Relaxed structures: ScInAl2O6

In ScInAl2O6, every In atom was replaced by Ga, Y or Bi. Each began in the structure of ScInAl2O6, and the atoms and the lattice relaxed within its symmetry.

ScGaAl2O6 (R3), relaxed in PBEsol (Quantum ESPRESSO):
{"group": "R3", "cell": {"a": 4.969, "c": 13.221}, "sites": [["Al", "3a", 0, 0, 0.1503], ["Al", "3a", 0, 0, 0.6485], ["Ga", "3a", 0, 0, 0.8578], ["O", "9b", 0.0156, 0.6442, 0.9121], ["O", "9b", 0.0186, 0.3933, 0.4139], ["Sc", "3a", 0, 0, 0.3653]]}

ScYAl2O6 (R3), relaxed in PBEsol (Quantum ESPRESSO):
{"group": "R3", "cell": {"a": 5.16, "c": 12.891}, "sites": [["Al", "3a", 0, 0, 0.1478], ["Al", "3a", 0, 0, 0.6507], ["O", "9b", 0.0059, 0.3977, 0.406], ["O", "9b", 0.0136, 0.5865, 0.9095], ["Sc", "3a", 0, 0, 0.3682], ["Y", "3a", 0, 0, 0.8867]]}

ScBiAl2O6 (R3), held on the lattice of ScInAl2O6, relaxed in PBEsol (Quantum ESPRESSO):
{"group": "R3", "cell": {"a": 5.1, "c": 13.23}, "sites": [["Al", "3a", 0, 0, 0.148], ["Al", "3a", 0, 0, 0.6519], ["Bi", "3a", 0, 0, 0.8841], ["O", "9b", 0.0064, 0.3997, 0.4069], ["O", "9b", 0.0127, 0.5618, 0.9102], ["Sc", "3a", 0, 0, 0.3648]]}
